Magnetic moments of YNiBO4 (Pnma)

The starting structure is that of CaYBO4 (Pnma), with Ca replaced by Ni.

VASP relaxed the atoms and the lattice in PBE+U, with PBE PAW potentials (B, O, Ni_pv, Y_sv), a 520 eV cutoff, Gaussian smearing of 0.05 eV, U = 6.2 eV on Ni d and 3×7×3 k-points along the computed cell's own vectors. r2SCAN was run once at that geometry, with no U, from the same starting spins. The spins are collinear and spin–orbit coupling is left out, so no moment has an orbital part. An atom's moment is the part within a sphere round it, so the atoms' moments needn't add up to the cell's. In a test, such moments on V to Ni lay typically 0.2 to 0.4 μB from measured ordered moments. In a test, a search of spin orders like the one below ended with antiparallel spins for three in four known antiferromagnets, and with parallel ones for seven in eight ferromagnets.

Computing times, on virtual CPUs of a shared server
Method | k-points | Work | Runs | Total CPU time
PBE+U (VASP) | 3×7×3 | 1 cell of 28 atoms, relaxed | 5 | 5.9 h
r2SCAN (VASP) | 3×7×3 | 1 cell of 28 atoms, fixed geometry | 1 | 1.9 h
A total includes any relaxation, mostly from another method's geometry, and further runs for band edges, spin states, other properties or references, whose cells and meshes can differ.

The PBE+U formation energy is against the pure elements, each relaxed by the same method but with no U on Ni. It includes the fitted corrections of Wang et al. (2021) that the Materials Project uses: −0.687 eV for each O and −2.541 eV for each Ni. In a test on known compounds, such values lay typically 0.05 eV per atom from measured enthalpies, and over 0.18 in one case of ten. It doesn't show whether the crystal is stable against other compounds.

The crystal is orthorhombic (Pnma). Its 28-atom cell in POSCAR format:
YNiBO4
1.0
9.7452 0 0
0 3.4904 0
0 0 9.5526
B O Ni Y
4 16 4 4
Direct
0.1738 0.25 0.3839
0.8262 0.75 0.6161
0.3262 0.75 0.8839
0.6738 0.25 0.1161
0.2157 0.25 0.5235
0.7843 0.75 0.4765
0.2843 0.75 0.0235
0.7157 0.25 0.9765
0.273 0.25 0.2765
0.727 0.75 0.7235
0.227 0.75 0.7765
0.773 0.25 0.2235
0.0376 0.25 0.3418
0.9624 0.75 0.6582
0.4624 0.75 0.8418
0.5376 0.25 0.1582
0.5105 0.25 0.6125
0.4895 0.75 0.3875
0.9895 0.75 0.1125
0.0105 0.25 0.8875
0.0927 0.25 0.6999
0.9073 0.75 0.3001
0.4073 0.75 0.1999
0.5927 0.25 0.8001
0.1207 0.25 0.0951
0.8793 0.75 0.9049
0.3793 0.75 0.5951
0.6207 0.25 0.4049

Spin moments in μB, in the same order of atoms:
PBE+U: 0.00 0.00 0.00 0.00 0.02 −0.02 0.02 −0.02 0.04 −0.04 0.04 −0.04 −0.04 0.04 −0.04 0.04 −0.02 0.02 −0.02 0.02 1.81 −1.81 1.81 −1.81 0.00 0.00 0.00 0.00
r2SCAN: 0.00 0.00 0.00 0.00 0.03 −0.03 0.03 −0.03 0.06 −0.06 0.06 −0.06 −0.07 0.07 −0.07 0.07 −0.04 0.04 −0.04 0.04 1.71 −1.71 1.71 −1.71 0.00 0.00 0.00 0.00

Net spin moment of the 28-atom cell: PBE+U gives 0.00 μB, r2SCAN gives 0.00 μB
Formation energy: PBE+U gives −2.811 eV/atom
Volume: PBE+U gives 11.60 Å³ per atom

In PBE+U the state given has antiparallel spins that cancel, and a gap at the computed k-points. Its spins started with sizes of 3 μB on Ni. The crystal was first relaxed from a start with parallel spins, and two other patterns of signs were then tried at that geometry. The lower lay 3 meV per atom of Ni below the first state, so it was relaxed in its turn and is the one given. The first had parallel spins, with a net moment of 8.00 μB for this cell. So small a difference leaves the true order open. The relaxation kept the symmetry of the atoms and their starting spins. Any distortions of under 0.02 Å were then averaged out.